Computed properties of ScTiNO2 (I212121)

ScTiNO2 was derived from LaTiNO2 (I212121) by replacing La by Sc.

We optimised the atoms and lattice with plane-wave HSE06 in our DFT code, keeping the symmetry. For comparison we relaxed it with r2SCAN (our DFT code) and the machine-learned potential MACE-MPA-0+D3(BJ).

Computing times, on virtual CPUs of a shared AMD EPYC server
Method | k-points | One run
HSE06 (our DFT code) | 6×6×6 | 1.7 min on 2 CPUs
r2SCAN (our DFT code) | 6×6×6 | 50 s on 1 CPU
r2SCAN+rVV10 (our DFT code) | 6×6×6 | 71 s on 1 CPU
TM (VASP) | 6×6×6 | not given
HISS (our DFT code) | 3×3×3 | 39 s on 1 CPU
MACE-MPA-0+D3(BJ) | n/a | under 1 s on 1 CPU
PBEsol+DMFT (w2dynamics) | 8×8×8 | not given
One run is the wall time to compute the 10-atom cell from scratch, at fixed geometry with those k-points, plus any analysis of its bands, orbitals and charges, which differs between methods. Semilocal runs correct the energies, forces and stresses of HISS (our DFT code) for a coarse k-mesh, and a single run's time leaves them out. DMFT's k-points and times are for primitive cells, which can have fewer atoms, and one run covers its bands and all the iterations of its loop.

A machine-learned potential finds that this structure, once disturbed, distorts and gains at least 21 meV per atom.

{"space_group": "I212121 (No. 24)", "abc_angstrom": [5.189, 5.406, 7.596], "angles": [90, 90, 90], "sites": [["N", "4c", 0, 0.25, 0.9245], ["O", "4a", 0.8948, 0, 0.25], ["O", "4c", 0, 0.25, 0.5783], ["Ti", "4b", 0.25, 0.4811, 0], ["Sc", "4a", 0.2935, 0, 0.25]]}

Sc has 2 N at 2.18 and 3 O at 2.07 to 2.16 Å; Ti has 2 N at 1.89 and 4 O at 2.04 Å.

Band gap (eV): HSE06 gives 2.53, r2SCAN gives 1.70
Formation energy (eV/atom): HSE06 gives −2.730, r2SCAN gives −2.851, MACE-MPA-0+D3(BJ) gives −2.761
Volume per atom (Å³): HSE06 gives 10.65, r2SCAN gives 10.75, MACE-MPA-0+D3(BJ) gives 10.79
Harmonic-mean electron mass (m_e): r2SCAN gives 0.730
Harmonic-mean hole mass (m_e): r2SCAN gives 0.86
Highest TO phonon at Γ (cm⁻¹): MACE-MPA-0+D3(BJ) gives 817

In HSE06 the gap is indirect. Dynamical mean-field theory (PBEsol+DMFT in w2dynamics; U = 4.6 eV and J = 0.57 eV on Ti d; a static U of 6 eV on N p and 8 eV on O p) describes the paramagnet at 600 K. Such results depend on U and J, and a gap is typically 0.6 eV off. The paramagnet is an insulator, whose gap is set by a wide band with few states. It has a gap of about 2.4 eV and no large unscreened d moment.

At 0 K, PBEsol in our DFT code finds it unstable, with imaginary vibration at the zone centre (down to 65i cm⁻¹).